Orthorhombic LaCuHfS4 from first principles

LaCuHfS4 was modelled from ScCuHfS4 (Imma) by replacing Sc by La.

The geometry is from r2SCAN (our DFT code, 500 eV cutoff) under symmetry constraints. Single-point runs followed with the hybrid HSE06 (VASP). Values from PBEsol (our DFT code) follow a separate relaxation.

Computing times, on virtual CPUs of a shared AMD EPYC server
Method | k-points | One run
r2SCAN (our DFT code) | 5×5×5 | 1.8 min on 1 CPU
PBEsol (our DFT code) | 5×5×5 | 86 s on 1 CPU
r2SCAN+D3(BJ)-ATM (our DFT code) | 5×5×5 | 82 s on 2 CPUs
HSE06 (VASP) | 3×3×3 | not given
PBE0+SOC (our DFT code) | 3×3×3 | 3.8 min on 8 CPUs
One run is the wall time to compute the 14-atom cell from scratch, at fixed geometry with those k-points, plus any analysis of its bands, orbitals and charges, which differs between methods.

A machine-learned potential finds that this structure, once disturbed, distorts and gains at least 49 meV per atom. The formation energy's elemental references include the S8 molecule.

data_LaCuHfS4
_symmetry_space_group_name_H-M 'Imma'
_symmetry_Int_Tables_number 74
_cell_length_a 7.506
_cell_length_b 7.97
_cell_length_c 11.016
_cell_angle_alpha 90
_cell_angle_beta 90
_cell_angle_gamma 90
loop_
_atom_site_label
_atom_site_fract_x
_atom_site_fract_y
_atom_site_fract_z
S1 0 0.0242 0.2595
S2 0.2644 0.25 0.0197
La1 0 0 0
Cu1 0 0.25 0.6109
Hf1 0.25 0.25 0.25

At 0 K, PBEsol finds it unstable, with imaginary vibration at the zone centre (down to 27i cm⁻¹).

Property | r2SCAN | HSE06 | PBEsol
Band gap (eV) | 0.55 | 1.25 | 0.12
Formation energy (eV/atom) | −1.637 | n/a | −1.420
Volume per atom (Å³) | 23.54 | n/a | 22.36
Bulk modulus (GPa) | n/a | n/a | 61
Harmonic-mean electron mass (m_e) | 0.300 | n/a | n/a

In r2SCAN the gap is direct; the valence edge is mainly Cu d and S p; the conduction edge is mainly Hf d and Cu s. PBE0 typically makes a semiconductor's gap 0.5 eV too wide. The hybrid PBE0+SOC in our DFT code disagrees on the band gap, giving 1.92 eV.